Relaxed structures: MgCdZn2S4

Films of MgCdZn2S4 with (11-20) faces were cut to different thicknesses. Each has the bulk's composition, and bare surfaces. The in-plane lattice was held at the bulk's, and all atoms relaxed.

The (11-20) surface of MgCdZn2S4 (P3m1), 3.9 Å film, relaxed in PBEsol:
16
Lattice="12.8867 0 0 0 6.7764 0 0 0 14.9562" pbc="T T F"
S 7.508 1.134 6.231
S 0.993 5.679 6.337
S 10.524 3.333 6.45
S 4.017 3.408 6.421
Zn 9.54 1.426 7.149
Cd 6.349 3.104 7.111
Mg 12.793 3.72 7.074
Zn 3.044 5.301 7.176
Zn 3.044 1.913 7.78
Zn 9.54 4.814 7.807
Cd 6.349 6.493 7.845
Mg 12.793 0.332 7.882
S 4.017 0.02 8.535
S 10.524 6.721 8.507
S 0.993 2.291 8.619
S 7.508 4.522 8.725

The (11-20) surface of MgCdZn2S4 (P3m1), 5.9 Å film, relaxed in PBEsol:
24
Lattice="12.8867 0 0 0 6.7764 0 0 0 16.9124" pbc="T T F"
S 7.459 0.982 6.268
S 3.882 3.321 6.449
S 0.916 5.768 6.374
S 10.44 3.471 6.452
Cd 6.293 3.074 6.737
Mg 12.798 3.646 6.72
Zn 9.545 1.474 6.94
Zn 3.028 5.336 6.97
Mg 0.133 0.002 8.456
S 4.026 0.033 8.456
Cd 6.615 0.04 8.456
S 0.908 2.303 8.456
Zn 3.254 2.304 8.456
S 7.449 4.464 8.456
Zn 9.801 4.476 8.456
S 10.511 6.774 8.456
Zn 3.028 5.336 9.942
Zn 9.545 1.474 9.973
Cd 6.293 3.074 10.175
Mg 12.798 3.646 10.193
S 3.882 3.321 10.464
S 10.44 3.471 10.46
S 0.916 5.768 10.538
S 7.459 0.982 10.644

The (11-20) surface of MgCdZn2S4 (P3m1), 7.8 Å film, relaxed in PBEsol:
32
Lattice="12.8867 0 0 0 6.7764 0 0 0 18.8685" pbc="T T F"
S 7.466 1.04 6.177
S 0.916 5.723 6.318
S 3.882 3.337 6.469
S 10.431 3.443 6.476
Cd 6.283 3.075 6.831
Mg 12.772 3.651 6.831
Zn 9.504 1.472 7.03
Zn 2.986 5.316 7.067
Cd 6.524 0.012 8.234
Mg 0.08 0.018 8.305
Zn 3.237 2.266 8.4
Zn 9.761 4.517 8.391
S 3.988 0.014 8.504
S 10.492 0.004 8.494
S 0.899 2.287 8.523
S 7.428 4.483 8.507
S 0.899 5.675 10.346
S 7.428 1.095 10.362
S 3.988 3.402 10.365
S 10.492 3.392 10.375
Zn 9.761 1.129 10.477
Zn 3.237 5.654 10.468
Mg 0.08 3.406 10.564
Cd 6.524 3.4 10.634
Zn 2.986 1.928 11.802
Zn 9.504 4.86 11.839
Mg 12.772 0.263 12.038
Cd 6.283 6.463 12.037
S 10.431 0.054 12.393
S 3.882 6.725 12.4
S 0.916 2.335 12.551
S 7.466 4.428 12.692

The (11-20) surface of MgCdZn2S4 (P3m1), 9.8 Å film, relaxed in PBEsol:
40
Lattice="12.8867 0 0 0 6.7764 0 0 0 20.8247" pbc="T T F"
S 7.457 1.008 6.19
S 0.901 5.741 6.346
S 3.857 3.334 6.493
S 10.421 3.442 6.495
Cd 6.264 3.056 6.744
Mg 12.771 3.644 6.761
Zn 9.495 1.468 7.025
Zn 2.975 5.324 7.07
Cd 6.522 0.033 8.292
S 0.891 2.271 8.439
S 7.43 4.497 8.378
Zn 9.76 4.503 8.435
Mg 0.073 6.774 8.367
S 3.981 0.029 8.504
Zn 3.221 2.279 8.451
S 10.482 6.77 8.496
S 7.407 1.097 10.412
Zn 9.742 1.143 10.412
Mg 0.042 3.392 10.412
S 3.939 3.394 10.412
Cd 6.467 3.422 10.412
S 10.465 3.403 10.412
S 0.885 5.676 10.412
Zn 3.231 5.655 10.412
S 3.981 0.029 12.321
S 10.482 6.77 12.329
S 0.891 2.271 12.385
Zn 3.221 2.279 12.374
S 7.43 4.497 12.447
Zn 9.76 4.503 12.39
Cd 6.522 0.033 12.532
Mg 0.073 6.774 12.457
Zn 9.495 1.468 13.8
Zn 2.975 5.324 13.755
Cd 6.264 3.056 14.081
Mg 12.771 3.644 14.064
S 3.857 3.334 14.332
S 10.421 3.442 14.329
S 0.901 5.741 14.479
S 7.457 1.008 14.635
